Relaxed structures: CaAlTaO5

In CaAlTaO5, one Al atom in 4 was replaced by Ge, Cd or Hg. All runs used one cell of 32 atoms, in which the atoms and the lattice relaxed.

CaAlTaO5 (C2/c), relaxed in r2SCAN (VASP):
{"group": "C2/c", "cell": {"a": 6.728, "b": 8.955, "c": 7.376, "beta": 114.39}, "sites": [["Al", "4e", 0, 0.3164, 0.25], ["Ca", "4e", 0, 0.3327, 0.75], ["O", "4e", 0, 0.0742, 0.75], ["O", "8f", 0.1036, 0.2039, 0.1129], ["O", "8f", 0.1913, 0.4415, 0.4126], ["Ta", "4a", 0, 0, 0]]}

CaAlTaO5 (C2/c), relaxed in PBEsol (VASP):
{"group": "C2/c", "cell": {"a": 6.71, "b": 8.936, "c": 7.376, "beta": 114.42}, "sites": [["Al", "4e", 0, 0.3162, 0.25], ["Ca", "4e", 0, 0.3326, 0.75], ["O", "4e", 0, 0.0748, 0.75], ["O", "8f", 0.1054, 0.2037, 0.1129], ["O", "8f", 0.1908, 0.4423, 0.4139], ["Ta", "4a", 0, 0, 0]]}

Ge substituting for Al in CaAlTaO5 (C2/c), 1 in 4, spin-polarized, relaxed in r2SCAN (VASP):
32
Lattice="-6.7491 0 -0.0039 0.33 -4.4809 6.739 0.33 4.4809 6.739" pbc="T T T"
O -0.738 -0.649 1.698
O -3.372 -0.512 2.746
Ta -1.584 -0.007 3.348
O -6.418 0.515 3.933
O -1.175 -1.835 4.123
O -4.507 2.618 4.142
Al -2.283 -2.847 5.053
Ca -5.658 -1.535 5.051
O -2.283 0.655 5.053
Ge -5.658 1.639 5.051
Ca -2.283 2.979 5.053
O -3.392 -1.835 5.983
O -0.06 2.618 5.963
O -1.501 -3.961 6.161
O -4.898 0.515 6.169
Ta -6.416 -4.436 6.757
Ta -2.983 -0.007 6.757
O -4.598 3.941 7.277
O -1.195 -0.512 7.359
O -6.044 -2.624 7.494
O -2.695 1.83 7.51
Ca -3.75 -2.966 8.3
Al -0.406 -1.64 8.448
O -3.829 -0.649 8.408
Al -3.83 2.841 8.397
Ca -0.487 1.515 8.545
O -1.542 -2.651 9.334
O -4.942 1.857 9.347
O 0.361 -0.539 9.567
Ta -4.57 0.045 10.084
O -2.736 0.52 10.684
O -5.328 0.639 11.79

Ge substituting for Al in CaAlTaO5 (C2/c), 1 in 4, spin-polarized, relaxed in PBEsol (VASP):
32
Lattice="-6.73 0 0.0058 0.3195 -4.4689 6.7355 0.3195 4.4689 6.7355" pbc="T T T"
O -0.735 -0.652 1.699
O -3.369 -0.5 2.755
Ta -1.58 -0.002 3.349
O -6.404 0.505 3.935
O -1.166 -1.832 4.119
O -4.488 2.62 4.152
Al -2.284 -2.836 5.054
Ca -5.649 -1.535 5.057
O -2.284 0.655 5.054
Ge -5.649 1.639 5.057
Ca -2.284 2.972 5.054
O -3.403 -1.832 5.989
O -0.08 2.62 5.956
O -1.517 -3.959 6.173
O -4.895 0.505 6.178
Ta -6.408 -4.43 6.761
Ta -2.988 -0.002 6.759
O -4.588 3.936 7.268
O -1.199 -0.5 7.353
O -6.026 -2.621 7.493
O -2.686 1.825 7.515
Ca -3.735 -2.959 8.269
Al -0.414 -1.638 8.442
O -3.834 -0.652 8.408
Al -3.834 2.831 8.401
Ca -0.513 1.51 8.574
O -1.562 -2.644 9.328
O -4.952 1.848 9.356
O 0.339 -0.533 9.575
Ta -4.571 0.039 10.088
O -2.731 0.51 10.67
O -5.33 0.643 11.792

Cd substituting for Al in CaAlTaO5 (C2/c), 1 in 4, spin-polarized, relaxed in r2SCAN (VASP):
32
Lattice="-6.8087 0 0.0777 0.2516 -4.5498 6.7815 0.2516 4.5498 6.7815" pbc="T T T"
O -0.782 -0.603 1.753
O -3.344 -0.542 2.754
Ta -1.594 -0.006 3.431
O -6.468 0.227 3.886
O -1.261 -1.846 4.181
Al -2.365 -2.838 5.115
O -2.365 0.69 5.115
Ca -2.365 3.077 5.115
Ca -5.769 -1.634 5.154
Cd -5.769 1.771 5.154
O -3.468 -1.846 6.05
O -1.557 -3.941 6.201
O -0.345 2.775 6.284
O -5.07 0.227 6.422
Ta 0.226 -4.524 6.801
Ta -3.135 -0.006 6.799
O -1.385 -0.542 7.477
O -2.904 1.853 7.529
O -4.779 4.027 7.46
O -6.219 -2.683 7.631
Ca -3.922 -2.975 8.539
Al -0.51 -1.672 8.503
O -3.947 -0.603 8.477
Ca -0.555 1.575 8.473
Al -3.968 2.878 8.508
O -1.574 -2.697 9.483
O -5.067 1.867 9.459
O 0.302 -0.523 9.552
Ta -4.703 0.025 10.211
O -4.132 -1.775 10.728
O -2.92 0.609 10.811
O -5.517 0.554 11.936

Cd substituting for Al in CaAlTaO5 (C2/c), 1 in 4, spin-polarized, relaxed in PBEsol (VASP):
32
Lattice="-6.7813 0 0.0857 0.2426 -4.5364 6.7837 0.2426 4.5364 6.7837" pbc="T T T"
O -0.782 -0.609 1.749
O -3.323 -0.54 2.769
Ta -1.571 -0.004 3.444
O -6.424 0.226 3.878
O -1.237 -1.832 4.203
Al -2.361 -2.826 5.12
O -2.361 0.691 5.12
Ca -2.361 3.062 5.12
Ca -5.752 -1.619 5.163
Cd -5.752 1.762 5.163
O -3.485 -1.832 6.037
O -1.565 -3.942 6.211
O -0.349 2.757 6.288
O -5.079 0.226 6.447
Ta 0.222 -4.507 6.803
Ta -3.151 -0.004 6.795
O -1.399 -0.54 7.471
O -2.888 1.849 7.522
O -4.758 4.033 7.473
O -6.198 -2.679 7.649
Ca -0.549 1.565 8.429
Al -0.529 -1.669 8.508
O -3.94 -0.609 8.491
Al -3.95 2.868 8.515
Ca -3.931 -2.971 8.595
O -1.592 -2.687 9.501
O -5.063 1.857 9.46
O 0.279 -0.504 9.551
Ta -4.702 0.029 10.22
O -4.13 -1.78 10.736
O -2.915 0.595 10.813
O -5.509 0.56 11.946

Hg substituting for Al in CaAlTaO5 (C2/c), 1 in 4, spin-polarized, relaxed in r2SCAN (VASP):
32
Lattice="-6.759 0 0.0612 0.2671 -4.5559 6.8128 0.2671 4.5559 6.8128" pbc="T T T"
O -0.787 -0.609 1.75
O -3.301 -0.551 2.767
Ta -1.56 -0.011 3.439
O -6.335 0.193 3.797
O -1.225 -1.829 4.222
Al -2.334 -2.839 5.133
O -2.334 0.686 5.133
Ca -2.334 3.076 5.133
Ca -5.714 -1.641 5.163
Hg -5.714 1.736 5.163
O -3.444 -1.829 6.043
O -1.536 -3.94 6.227
O -0.33 2.78 6.345
O -5.093 0.193 6.529
Ta 0.246 -4.513 6.846
Ta -3.108 -0.011 6.826
O -1.367 -0.551 7.498
O -2.879 1.857 7.533
O -4.711 4.059 7.495
O -6.157 -2.683 7.657
Al -0.489 -1.662 8.546
O -3.882 -0.609 8.515
Ca -0.512 1.57 8.469
Al -3.912 2.894 8.532
Ca -3.889 -2.986 8.609
O -1.523 -2.699 9.545
O -5.004 1.873 9.482
O 0.31 -0.497 9.583
Ta -4.647 0.043 10.232
O -4.071 -1.776 10.733
O -2.865 0.616 10.851
O -5.447 0.548 11.976

Hg substituting for Al in CaAlTaO5 (C2/c), 1 in 4, spin-polarized, relaxed in PBEsol (VASP):
32
Lattice="-6.7017 0 0.059 0.2672 -4.5454 6.824 0.2672 4.5454 6.824" pbc="T T T"
O -0.781 -0.626 1.742
O -3.257 -0.556 2.787
Ta -1.517 -0.012 3.452
O -6.231 0.193 3.752
O -1.18 -1.803 4.266
Al -2.313 -2.829 5.14
O -2.313 0.686 5.14
Ca -2.313 3.061 5.14
Ca -5.664 -1.621 5.17
Hg -5.664 1.698 5.17
O -3.445 -1.803 6.014
O -1.536 -3.942 6.25
O -0.307 2.772 6.342
O -5.097 0.193 6.588
Ta -3.109 -0.012 6.828
Ta 0.254 -4.491 6.858
O -1.368 -0.556 7.493
O -2.837 1.854 7.523
O -4.649 4.074 7.507
O -6.098 -2.68 7.683
Ca -0.475 1.55 8.405
O -3.844 -0.626 8.538
Al -3.859 2.89 8.539
Al -0.499 -1.656 8.565
Ca -3.883 -2.996 8.699
O -4.962 1.865 9.481
O -1.521 -2.692 9.581
O 0.291 -0.472 9.597
Ta -4.612 0.055 10.246
O -4.051 -1.773 10.762
O -2.823 0.603 10.854
O -5.396 0.563 11.994
